Relaxed structures: C3H5AuClN

In C3H5AuClN, every H atom was replaced by F or Br. Each began in the structure of C3H5AuClN, and the atoms and the lattice relaxed within its symmetry.

C3F5AuClN (P21/m), relaxed in rVV10:
{"group": "P2_1/m", "cell": {"a": 5.117, "b": 6.696, "c": 10.201, "beta": 98.87}, "sites": [["Au", "2e", 0.0654, 0.75, 0.0321], ["C", "2e", 0.2981, 0.75, 0.9024], ["C", "2e", 0.3567, 0.75, 0.5801], ["C", "2e", 0.433, 0.25, 0.2904], ["Cl", "2e", 0.22, 0.25, 0.816], ["F", "2e", 0.4829, 0.75, 0.4733], ["F", "4f", 0.2033, 0.586, 0.5774], ["F", "4f", 0.2772, 0.0849, 0.2905], ["N", "2e", 0.4443, 0.75, 0.8241]]}

C3F5AuClN (P21/m), relaxed in r2SCAN+D3(BJ):
{"group": "P2_1/m", "cell": {"a": 5.14, "b": 6.68, "c": 10.257, "beta": 98.85}, "sites": [["Au", "2e", 0.0657, 0.75, 0.0274], ["C", "2e", 0.2942, 0.75, 0.9001], ["C", "2e", 0.3556, 0.75, 0.5825], ["C", "2e", 0.4372, 0.25, 0.2896], ["Cl", "2e", 0.2123, 0.25, 0.8223], ["F", "2e", 0.4815, 0.75, 0.4785], ["F", "4f", 0.2054, 0.588, 0.5794], ["F", "4f", 0.2852, 0.0871, 0.2896], ["N", "2e", 0.4394, 0.75, 0.8232]]}

C3Br5AuClN (P21/m), relaxed in rVV10 (doubtful: the cell's symmetry or starting geometry may have kept it from a lower structure):
{"group": "P2_1/m", "cell": {"a": 6.398, "b": 9.617, "c": 9.073, "beta": 104.56}, "sites": [["Au", "2e", 0.1525, 0.75, 0.1607], ["Br", "2e", 0.4414, 0.25, 0.4884], ["Br", "4f", 0.2222, 0.5807, 0.6575], ["Br", "4f", 0.2428, 0.08, 0.1417], ["C", "2e", 0.3519, 0.75, 0.0334], ["C", "2e", 0.4029, 0.75, 0.6723], ["C", "2e", 0.4302, 0.25, 0.1672], ["Cl", "2e", 0.1037, 0.25, 0.7024], ["N", "2e", 0.4638, 0.75, 0.949]]}

C3Br5AuClN (P21/m), relaxed in r2SCAN+D3(BJ) (doubtful: the cell's symmetry or starting geometry may have kept it from a lower structure):
{"group": "P2_1/m", "cell": {"a": 6.459, "b": 9.649, "c": 9.054, "beta": 103.98}, "sites": [["Au", "2e", 0.1518, 0.75, 0.1583], ["Br", "2e", 0.4409, 0.25, 0.4832], ["Br", "4f", 0.229, 0.5843, 0.6612], ["Br", "4f", 0.2498, 0.0834, 0.1398], ["C", "2e", 0.3483, 0.75, 0.0331], ["C", "2e", 0.4053, 0.75, 0.6754], ["C", "2e", 0.4313, 0.25, 0.1643], ["Cl", "2e", 0.0983, 0.25, 0.7053], ["N", "2e", 0.4609, 0.75, 0.9503]]}
